Relaxed structures: HfMoN2

The Mo and Hf atoms of HfMoN2 were arranged in different patterns on the sites that they share. All patterns used one cell of 12 atoms with 6 of these sites, and the atoms and the lattice relaxed.

HfMoN2 (P3m1), unstable to distortion according to a learned potential, relaxed in r2SCAN (VASP):
{"group": "P3m1", "cell": {"a": 2.974, "c": 17.13}, "sites": [["Hf", "1a", 0, 0, 0.0018], ["Hf", "1a", 0, 0, 0.4969], ["Hf", "1a", 0, 0, 0.6677], ["Mo", "1a", 0, 0, 0.1693], ["Mo", "1a", 0, 0, 0.3303], ["Mo", "1a", 0, 0, 0.8343], ["N", "1b", "1/3", "2/3", 0.2501], ["N", "1b", "1/3", "2/3", 0.5829], ["N", "1b", "1/3", "2/3", 0.9167], ["N", "1c", "2/3", "1/3", 0.0857], ["N", "1c", "2/3", "1/3", 0.4138], ["N", "1c", "2/3", "1/3", 0.7504]]}

HfMoN2 (P-3m1), P-3m1 order with 25% unlike pairs, relaxed in r2SCAN (VASP):
{"group": "P-3m1", "cell": {"a": 2.958, "c": 5.754}, "sites": [["Hf", "1a", 0, 0, 0], ["Mo", "1b", 0, 0, 0.5], ["N", "2d", "1/3", "2/3", 0.7477]]}

HfMoN2 (P-3m1), P-3m1 order with 25% unlike pairs, relaxed in PBEsol (Quantum ESPRESSO):
{"group": "P-3m1", "cell": {"a": 2.925, "c": 5.761}, "sites": [["Hf", "1b", 0, 0, 0.5], ["Mo", "1a", 0, 0, 0], ["N", "2d", "1/3", "2/3", 0.7577]]}

HfMoN2 (P-3m1), P-3m1 order with 8% unlike pairs, unstable to distortion according to a learned potential, relaxed in r2SCAN (VASP):
{"group": "P-3m1", "cell": {"a": 2.987, "c": 17.018}, "sites": [["Hf", "1b", 0, 0, 0.5], ["Hf", "2c", 0, 0, 0.3291], ["Mo", "1a", 0, 0, 0], ["Mo", "2c", 0, 0, 0.1613], ["N", "2d", "1/3", "2/3", 0.0811], ["N", "2d", "1/3", "2/3", 0.4154], ["N", "2d", "1/3", "2/3", 0.7537]]}

HfMoN2 (P-3m1), P-3m1 order with 8% unlike pairs, unstable to distortion according to a learned potential, relaxed in PBEsol (Quantum ESPRESSO):
{"group": "P-3m1", "cell": {"a": 2.954, "c": 17.043}, "sites": [["Hf", "1b", 0, 0, 0.5], ["Hf", "2c", 0, 0, 0.3287], ["Mo", "1a", 0, 0, 0], ["Mo", "2c", 0, 0, 0.1609], ["N", "2d", "1/3", "2/3", 0.0803], ["N", "2d", "1/3", "2/3", 0.4148], ["N", "2d", "1/3", "2/3", 0.7574]]}
